Relaxed structures: LiBaF3

One point defect at a time was put into LiBaF3: F vacancy; Li interstitial. The perfect cell has 40 atoms. Its lattice was held, and the atoms relaxed.

A neutral F vacancy in LiBaF3 (Pm-3m), 40-atom cell, spin-polarized, relaxed in r2SCAN (VASP):
{"group": "P4/mmm", "cell": {"a": 7.95, "c": 7.95}, "sites": [["Ba", "4j", 0.2503, 0.2503, 0], ["Ba", "4k", 0.2508, 0.2508, 0.5], ["F", "1b", 0, 0, 0.5], ["F", "1c", 0.5, 0.5, 0], ["F", "1d", 0.5, 0.5, 0.5], ["F", "2e", 0, 0.5, 0.5], ["F", "2f", 0, 0.5, 0], ["F", "8s", 0, 0.249, 0.2507], ["F", "8t", 0.2498, 0.5, 0.2507], ["Li", "2g", 0, 0, 0.2585], ["Li", "2h", 0.5, 0.5, 0.2497], ["Li", "4i", 0, 0.5, 0.25]]}

A neutral F vacancy in LiBaF3 (Pm-3m), 40-atom cell, spin-polarized, relaxed in PBEsol (Quantum ESPRESSO):
{"group": "P4/mmm", "cell": {"a": 7.939, "c": 7.939}, "sites": [["Ba", "4j", 0.2507, 0.2507, 0], ["Ba", "4k", 0.2507, 0.2507, 0.5], ["F", "1b", 0, 0, 0.5], ["F", "1c", 0.5, 0.5, 0], ["F", "1d", 0.5, 0.5, 0.5], ["F", "2e", 0, 0.5, 0.5], ["F", "2f", 0, 0.5, 0], ["F", "8s", 0, 0.2488, 0.25], ["F", "8t", 0.2498, 0.5, 0.251], ["Li", "2g", 0, 0, 0.2576], ["Li", "2h", 0.5, 0.5, 0.2495], ["Li", "4i", 0, 0.5, 0.2498]]}

A neutral Li interstitial in LiBaF3 (Pm-3m), 40-atom cell, relaxed in r2SCAN (VASP):
{"group": "R3m", "cell": {"a": 11.242, "c": 13.769}, "sites": [["Ba", "3a", 0, 0, 0.5081], ["Ba", "3a", 0, 0, 0.972], ["Ba", "9b", 0.0017, 0.5008, 0.4995], ["Ba", "9b", 0.1675, 0.3351, 0.3357], ["F", "9b", 0.0834, 0.1667, 0.6664], ["F", "9b", 0.0851, 0.1703, 0.1742], ["F", "9b", 0.1679, 0.0839, 0.8277], ["F", "9b", 0.1687, 0.0844, 0.3396], ["F", "18c", 0.0004, 0.2478, 0], ["F", "18c", 0.0826, 0.4159, 0.1683], ["Li", "3a", 0, 0, 0.1491], ["Li", "3a", 0, 0, 0.2936], ["Li", "3a", 0, 0, 0.7425], ["Li", "9b", 0.0019, 0.5009, 0.2509], ["Li", "9b", 0.1668, 0.3336, 0.0846]]}

A neutral Li interstitial in LiBaF3 (Pm-3m), 40-atom cell, relaxed in PBEsol (Quantum ESPRESSO):
{"group": "R3m", "cell": {"a": 11.228, "c": 13.751}, "sites": [["Ba", "3a", 0, 0, 0.5065], ["Ba", "3a", 0, 0, 0.9696], ["Ba", "9b", 0.0014, 0.5007, 0.4972], ["Ba", "9b", 0.1676, 0.3351, 0.3336], ["F", "9b", 0.0834, 0.1667, 0.6644], ["F", "9b", 0.0852, 0.1704, 0.1724], ["F", "9b", 0.1678, 0.0839, 0.8256], ["F", "9b", 0.169, 0.0845, 0.3375], ["F", "18c", 0.0004, 0.2476, 0.9977], ["F", "18c", 0.0825, 0.4158, 0.1661], ["Li", "3a", 0, 0, 0.1481], ["Li", "3a", 0, 0, 0.2927], ["Li", "3a", 0, 0, 0.741], ["Li", "9b", 0.002, 0.501, 0.2485], ["Li", "9b", 0.1667, 0.3334, 0.0823]]}
